Computed properties of TiNiAl6 (C2)

This crystal was built from TiNiAl6 (C2/m; itself made from TiAl3 by substitution) by rearranging the Ti and Ni atoms into a pattern of space group C2.

How was it computed?
Our DFT code relaxed the cell in r2SCAN, with our DFT code's soft PAW datasets, plane waves to 500 eV, Gaussian smearing of 0.1 eV. That geometry also served for the hybrid HSE06 (our DFT code).

Computing times, on virtual CPUs of a shared AMD EPYC server
Method | k-points | One run
r2SCAN (our DFT code) | 5×5×5 | 4.2 min on 1 CPU
r2SCAN (VASP) | 5×5×5 | not given
r2SCAN (our DFT code, second run) | 5×5×5 | 2.7 min on 1 CPU
HSE06 (our DFT code) | 5×5×5 | 2.4 min on 8 CPUs
HSE12s (our DFT code) | 5×5×5 | 3.4 min on 8 CPUs
One run is the wall time to compute the 24-atom cell from scratch, at fixed geometry with those k-points, plus any analysis of its bands, orbitals and charges, which differs between methods.

The properties listed below are for a state with no moment on Ni. HSE06 tends to make a metal's bands too wide and its moments too large, so a GGA is often nearer to measurement. The density of states is a broadened average over interpolated bands, and can be 20% or more from the value at the Fermi level itself. The k-mesh alone can make changes of about 3% in the density of states, so its trend here is hardly resolved.

Where are the atoms?
The crystal is monoclinic, C2 (No. 5), with a = 8.828 Å, b = 11.616 Å, c = 7.653 Å, β = 115.5°. Its sites are Al 4c (0.497, 0.0020, 0.250), 4c (0.001, 0.1679, 0.750), 4c (0.500, 0.3298, 0.258), 4c (0.245, 0.4999, 0.621), 4c (0.247, 0.1677, 0.622), 4c (0.238, 0.3341, 0.370), 4c (0.243, 0.4998, 0.122), 4c (0.246, 0.1672, 0.124), 4c (0.260, 0.8336, 0.129); Ti 2b (0, 0.9963, 1/2), 2a (0, 0.9935, 0), 2a (0, 0.6754, 0); Ni 2b (0, 0.6674, 1/2), 2b (0, 0.3409, 1/2), 2a (0, 0.3223, 0).

What does the calculation predict?
Property | Method and value
Formation energy (eV/atom) | r2SCAN gives −0.312
Volume per atom (Å³) | r2SCAN gives 14.75
Density of states within 0.4 eV of E_F (states/eV per atom) | r2SCAN gives 0.39, HSE06 gives 0.30

It has no band gap in r2SCAN. It has none in HSE06 or HSE12s either.

What is known of its stability?
At 0 K, the machine-learned potential MACE-MPA-0 finds no imaginary vibration at the zone centre.